Relaxed structures: H2CdO2

In strained H2CdO2, one O atom in 12 was replaced by F or P. All runs used one cell of 30 atoms, in which the atoms and the lattice normal to the strained plane relaxed.

F substituting for O in H2CdO2 (P-3m1), under -1.6% of biaxial strain in the (0001) plane (on the ordered crystal's own axes), 1 in 12, relaxed in PBE+D3(BJ) (VASP):
30
Lattice="-5.2446 3.028 0.0501 -5.2446 -3.028 -0.0095 -0.0366 0.0928 9.5203" pbc="T T T"
Cd -0.058 0.002 0.088
O -7.052 -1.907 1.097
O -5.307 0.929 1.161
O -3.805 -1.917 1.647
H -7.026 -1.728 2.059
H -5.461 0.572 2.063
H -4.419 -1.402 2.26
H -8.7 0.416 2.332
H -1.813 -0.807 2.7
H -3.908 1.698 2.718
O -8.812 -0.89 3.52
F -5.261 -0.784 3.459
O -1.781 -0.844 3.676
Cd -5.254 -2.939 4.791
Cd -7.005 0.152 4.789
Cd -3.473 0.169 4.9
O -3.523 -1.912 5.871
O -6.941 -1.833 5.895
O -5.252 1.095 5.966
H -6.905 -1.714 6.867
H -5.323 0.949 6.932
H -8.664 1.019 6.891
H -5.015 -1.091 7.376
H -1.803 -0.746 7.423
H -3.768 2.176 7.464
O -5.171 -0.981 8.337
O -1.827 -0.861 8.396
O -8.862 -0.817 8.423
Cd -6.949 0.07 9.269
Cd -3.547 0.164 9.487

P substituting for O in H2CdO2 (P-3m1), under -1.6% of biaxial strain in the (0001) plane (on the ordered crystal's own axes), 1 in 12, spin-polarized, relaxed in PBE+D3(BJ) (VASP):
30
Lattice="-5.2446 3.028 -0.0281 -5.2446 -3.028 -0.0498 0.0728 0.0351 9.8869" pbc="T T T"
O -3.523 -2.016 1.008
O -1.892 0.945 1.029
O -5.272 1.017 1.007
H -3.562 -1.833 1.967
H -5.126 0.898 1.966
H -2.007 0.87 1.993
H -5.62 -1.185 2.259
H -8.678 -0.751 2.922
H -6.751 1.951 2.945
P -5.209 -0.982 3.597
O -8.663 -0.886 3.889
O -6.853 2.033 3.911
Cd -3.333 0.102 4.973
Cd -6.968 0.076 5.146
Cd -5.174 3.02 5.167
O -3.42 -1.917 6.237
O -5.124 1.038 6.239
O -1.718 1.032 6.305
H -3.39 -1.784 7.205
H -4.989 1.007 7.206
H -1.911 0.912 7.257
H -8.678 -0.77 7.626
H -6.764 1.954 7.65
H -5.385 -1.074 7.67
O -5.253 -1.001 8.634
O -8.712 -0.947 8.584
O -6.935 2.028 8.607
Cd -3.49 0.016 9.688
Cd -6.967 0.021 9.811
Cd 0.021 0.03 9.859
